Relaxed structures: Sr8SnPbO12

A uniaxial stress strained Sr8SnPbO12 along [11-20]. Positive strain is tensile. The atoms and the rest of the lattice relaxed, so that the only stress is the imposed one.

Sr8SnPbO12 (R-3), -2% uniaxial strain along [11-20], relaxed in r2SCAN (VASP):
{"group": "P-1", "cell": {"a": 6.991, "b": 6.992, "c": 7.073, "alpha": 89.4, "beta": 89.41, "gamma": 88.8}, "sites": [["O", "2i", 0.0604, 0.6995, 0.0728], ["O", "2i", 0.0802, 0.9462, 0.7034], ["O", "2i", 0.2116, 0.5576, 0.5696], ["O", "2i", 0.2967, 0.0785, 0.0601], ["O", "2i", 0.4271, 0.2151, 0.4443], ["O", "2i", 0.4478, 0.575, 0.2153], ["Pb", "1a", 0, 0, 0], ["Sn", "1h", 0.5, 0.5, 0.5], ["Sr", "2i", 0.1126, 0.3879, 0.2535], ["Sr", "2i", 0.2495, 0.2522, 0.7503], ["Sr", "2i", 0.2531, 0.891, 0.3911], ["Sr", "2i", 0.391, 0.7472, 0.8901]]}

Sr8SnPbO12 (R-3), -2% uniaxial strain along [11-20], relaxed in PBEsol (GPAW):
{"group": "P-1", "cell": {"a": 6.944, "b": 6.946, "c": 7.023, "alpha": 89.4, "beta": 89.4, "gamma": 88.76}, "sites": [["O", "2i", 0.0606, 0.6984, 0.0726], ["O", "2i", 0.0803, 0.9463, 0.7024], ["O", "2i", 0.21, 0.558, 0.5696], ["O", "2i", 0.2976, 0.0785, 0.0603], ["O", "2i", 0.427, 0.2137, 0.4438], ["O", "2i", 0.4476, 0.5754, 0.2138], ["Pb", "1a", 0, 0, 0], ["Sn", "1h", 0.5, 0.5, 0.5], ["Sr", "2i", 0.1128, 0.3879, 0.2533], ["Sr", "2i", 0.2495, 0.2523, 0.7503], ["Sr", "2i", 0.2529, 0.8907, 0.3911], ["Sr", "2i", 0.391, 0.7473, 0.89]]}

Sr8SnPbO12 (R-3), -1% uniaxial strain along [11-20], relaxed in r2SCAN (VASP):
{"group": "P-1", "cell": {"a": 7.014, "b": 7.014, "c": 7.055, "alpha": 89.53, "beta": 89.53, "gamma": 89.57}, "sites": [["O", "2i", 0.0591, 0.701, 0.0751], ["O", "2i", 0.0786, 0.9442, 0.7029], ["O", "2i", 0.213, 0.556, 0.5709], ["O", "2i", 0.2971, 0.0779, 0.0589], ["O", "2i", 0.4274, 0.2147, 0.4449], ["O", "2i", 0.4468, 0.5736, 0.2148], ["Pb", "1a", 0, 0, 0], ["Sn", "1h", 0.5, 0.5, 0.5], ["Sr", "2i", 0.1113, 0.3891, 0.2534], ["Sr", "2i", 0.2499, 0.2513, 0.7499], ["Sr", "2i", 0.2531, 0.8904, 0.3909], ["Sr", "2i", 0.3908, 0.747, 0.8901]]}

Sr8SnPbO12 (R-3), -1% uniaxial strain along [11-20], relaxed in PBEsol (GPAW):
{"group": "P-1", "cell": {"a": 6.966, "b": 6.967, "c": 7.007, "alpha": 89.54, "beta": 89.54, "gamma": 89.57}, "sites": [["O", "2i", 0.0592, 0.7, 0.0751], ["O", "2i", 0.0787, 0.9441, 0.7019], ["O", "2i", 0.2114, 0.5564, 0.5711], ["O", "2i", 0.2981, 0.078, 0.059], ["O", "2i", 0.4271, 0.2132, 0.4445], ["O", "2i", 0.4464, 0.5739, 0.2133], ["Pb", "1a", 0, 0, 0], ["Sn", "1h", 0.5, 0.5, 0.5], ["Sr", "2i", 0.1115, 0.3891, 0.2532], ["Sr", "2i", 0.25, 0.2514, 0.7498], ["Sr", "2i", 0.253, 0.8902, 0.3908], ["Sr", "2i", 0.3907, 0.7471, 0.89]]}

Sr8SnPbO12 (R-3), +1% uniaxial strain along [11-20], relaxed in r2SCAN (VASP):
{"group": "P-1", "cell": {"a": 7.021, "b": 7.063, "c": 7.063, "alpha": 91.08, "beta": 90.2, "gamma": 90.2}, "sites": [["O", "2i", 0.0565, 0.9238, 0.7019], ["O", "2i", 0.0792, 0.2962, 0.9439], ["O", "2i", 0.2137, 0.4293, 0.5556], ["O", "2i", 0.298, 0.9404, 0.0758], ["O", "2i", 0.4265, 0.5527, 0.2155], ["O", "2i", 0.4464, 0.7862, 0.5716], ["Pb", "1a", 0, 0, 0], ["Sn", "1h", 0.5, 0.5, 0.5], ["Sr", "2i", 0.1101, 0.7466, 0.3906], ["Sr", "2i", 0.2507, 0.2495, 0.251], ["Sr", "2i", 0.2531, 0.6077, 0.8917], ["Sr", "2i", 0.3903, 0.1101, 0.7467]]}

Sr8SnPbO12 (R-3), +1% uniaxial strain along [11-20], relaxed in PBEsol (GPAW):
{"group": "P-1", "cell": {"a": 6.973, "b": 7.014, "c": 7.015, "alpha": 91.08, "beta": 90.19, "gamma": 90.2}, "sites": [["O", "2i", 0.0566, 0.9239, 0.7009], ["O", "2i", 0.0792, 0.2972, 0.9438], ["O", "2i", 0.2122, 0.429, 0.556], ["O", "2i", 0.299, 0.9404, 0.0758], ["O", "2i", 0.4262, 0.5531, 0.214], ["O", "2i", 0.446, 0.7877, 0.5718], ["Pb", "1a", 0, 0, 0], ["Sn", "1h", 0.5, 0.5, 0.5], ["Sr", "2i", 0.1102, 0.7467, 0.3906], ["Sr", "2i", 0.2508, 0.2496, 0.2511], ["Sr", "2i", 0.2529, 0.6077, 0.8916], ["Sr", "2i", 0.3903, 0.1102, 0.7469]]}

Sr8SnPbO12 (R-3), +2% uniaxial strain along [11-20], relaxed in r2SCAN (VASP):
{"group": "P-1", "cell": {"a": 7.004, "b": 7.088, "c": 7.089, "alpha": 91.82, "beta": 90.06, "gamma": 90.07}, "sites": [["O", "2i", 0.0553, 0.9252, 0.7014], ["O", "2i", 0.0811, 0.295, 0.9456], ["O", "2i", 0.2132, 0.4307, 0.5569], ["O", "2i", 0.2985, 0.9385, 0.0744], ["O", "2i", 0.4252, 0.5509, 0.2168], ["O", "2i", 0.4471, 0.7866, 0.5708], ["Pb", "1a", 0, 0, 0], ["Sn", "1h", 0.5, 0.5, 0.5], ["Sr", "2i", 0.1103, 0.7464, 0.3907], ["Sr", "2i", 0.251, 0.2485, 0.2517], ["Sr", "2i", 0.253, 0.6059, 0.8935], ["Sr", "2i", 0.3901, 0.1102, 0.7466]]}

Sr8SnPbO12 (R-3), +2% uniaxial strain along [11-20], relaxed in PBEsol (GPAW):
{"group": "P-1", "cell": {"a": 6.956, "b": 7.039, "c": 7.04, "alpha": 91.81, "beta": 90.05, "gamma": 90.07}, "sites": [["O", "2i", 0.0553, 0.9252, 0.7004], ["O", "2i", 0.0811, 0.2959, 0.9455], ["O", "2i", 0.2117, 0.4305, 0.5573], ["O", "2i", 0.2995, 0.9385, 0.0744], ["O", "2i", 0.4249, 0.5514, 0.2153], ["O", "2i", 0.4468, 0.7882, 0.571], ["Pb", "1a", 0, 0, 0], ["Sn", "1h", 0.5, 0.5, 0.5], ["Sr", "2i", 0.1104, 0.7466, 0.3908], ["Sr", "2i", 0.251, 0.2486, 0.2518], ["Sr", "2i", 0.2528, 0.6058, 0.8935], ["Sr", "2i", 0.3901, 0.1102, 0.7468]]}

Sr8SnPbO12 (R-3), +2% uniaxial strain along [11-20], other dimensions held, relaxed in r2SCAN (VASP):
{"group": "P-1", "cell": {"a": 7.038, "b": 7.109, "c": 7.109, "alpha": 91.47, "beta": 90.33, "gamma": 90.33}, "sites": [["O", "2i", 0.0556, 0.7024, 0.9248], ["O", "2i", 0.0799, 0.9452, 0.2952], ["O", "2i", 0.2139, 0.5552, 0.4303], ["O", "2i", 0.2978, 0.0752, 0.9403], ["O", "2i", 0.4265, 0.2165, 0.5511], ["O", "2i", 0.4474, 0.5704, 0.7858], ["Pb", "1a", 0, 0, 0], ["Sn", "1h", 0.5, 0.5, 0.5], ["Sr", "2i", 0.1097, 0.3916, 0.7465], ["Sr", "2i", 0.2509, 0.2514, 0.249], ["Sr", "2i", 0.253, 0.8931, 0.606], ["Sr", "2i", 0.3909, 0.7466, 0.1096]]}

Sr8SnPbO12 (R-3), +2% uniaxial strain along [11-20], other dimensions held, relaxed in PBEsol (GPAW):
{"group": "P-1", "cell": {"a": 6.99, "b": 7.06, "c": 7.06, "alpha": 91.46, "beta": 90.33, "gamma": 90.33}, "sites": [["O", "2i", 0.0556, 0.7013, 0.9249], ["O", "2i", 0.0798, 0.9451, 0.2962], ["O", "2i", 0.2123, 0.5556, 0.4301], ["O", "2i", 0.2988, 0.0751, 0.9403], ["O", "2i", 0.4263, 0.2149, 0.5515], ["O", "2i", 0.447, 0.5705, 0.7873], ["Pb", "1a", 0, 0, 0], ["Sn", "1h", 0.5, 0.5, 0.5], ["Sr", "2i", 0.1097, 0.3918, 0.7467], ["Sr", "2i", 0.2509, 0.2515, 0.2491], ["Sr", "2i", 0.2528, 0.8932, 0.6059], ["Sr", "2i", 0.391, 0.7468, 0.1095]]}
